Relaxed structures: SiC

Biaxial strain was applied to SiC in the (0001) plane. Positive strain is tensile. The atoms and the rest of the lattice relaxed, so that the only stress is the imposed one.

SiC (R3m), +1.2% biaxial strain in the (0001) plane, relaxed in PBE (VASP):
{"group": "R3m", "cell": {"a": 3.132, "c": 53.022}, "sites": [["C", "3a", 0, 0, 0.1547], ["C", "3a", 0, 0, 0.25], ["C", "3a", 0, 0, 0.3927], ["C", "3a", 0, 0, 0.5356], ["C", "3a", 0, 0, 0.6785], ["C", "3a", 0, 0, 0.7738], ["C", "3a", 0, 0, 0.9642], ["Si", "3a", 0, 0, 0.0001], ["Si", "3a", 0, 0, 0.1905], ["Si", "3a", 0, 0, 0.2858], ["Si", "3a", 0, 0, 0.4286], ["Si", "3a", 0, 0, 0.5715], ["Si", "3a", 0, 0, 0.7143], ["Si", "3a", 0, 0, 0.8096]]}

SiC (R3m), +2.4% biaxial strain in the (0001) plane, relaxed in PBE (VASP):
{"group": "R3m", "cell": {"a": 3.169, "c": 52.911}, "sites": [["C", "3a", 0, 0, 0.0358], ["C", "3a", 0, 0, 0.2262], ["C", "3a", 0, 0, 0.3216], ["C", "3a", 0, 0, 0.4645], ["C", "3a", 0, 0, 0.6074], ["C", "3a", 0, 0, 0.75], ["C", "3a", 0, 0, 0.8454], ["Si", "3a", 0, 0, 0.1903], ["Si", "3a", 0, 0, 0.2856], ["Si", "3a", 0, 0, 0.4284], ["Si", "3a", 0, 0, 0.5713], ["Si", "3a", 0, 0, 0.7141], ["Si", "3a", 0, 0, 0.8094], ["Si", "3a", 0, 0, 0.9999]]}

SiC (R3m), +3.6% biaxial strain in the (0001) plane, relaxed in PBE (VASP):
{"group": "R3m", "cell": {"a": 3.206, "c": 52.806}, "sites": [["C", "3a", 0, 0, 0.1546], ["C", "3a", 0, 0, 0.2499], ["C", "3a", 0, 0, 0.3926], ["C", "3a", 0, 0, 0.5355], ["C", "3a", 0, 0, 0.6784], ["C", "3a", 0, 0, 0.7737], ["C", "3a", 0, 0, 0.9641], ["Si", "3a", 0, 0, 0.0002], ["Si", "3a", 0, 0, 0.1906], ["Si", "3a", 0, 0, 0.2859], ["Si", "3a", 0, 0, 0.4287], ["Si", "3a", 0, 0, 0.5716], ["Si", "3a", 0, 0, 0.7144], ["Si", "3a", 0, 0, 0.8097]]}

SiC (R3m), +3.6% biaxial strain in the (0001) plane, other dimensions held, relaxed in PBE (VASP):
{"group": "R3m", "cell": {"a": 3.206, "c": 53.14}, "sites": [["C", "3a", 0, 0, 0.1546], ["C", "3a", 0, 0, 0.25], ["C", "3a", 0, 0, 0.3926], ["C", "3a", 0, 0, 0.5355], ["C", "3a", 0, 0, 0.6784], ["C", "3a", 0, 0, 0.7737], ["C", "3a", 0, 0, 0.9642], ["Si", "3a", 0, 0, 0.0001], ["Si", "3a", 0, 0, 0.1906], ["Si", "3a", 0, 0, 0.2859], ["Si", "3a", 0, 0, 0.4287], ["Si", "3a", 0, 0, 0.5716], ["Si", "3a", 0, 0, 0.7144], ["Si", "3a", 0, 0, 0.8097]]}
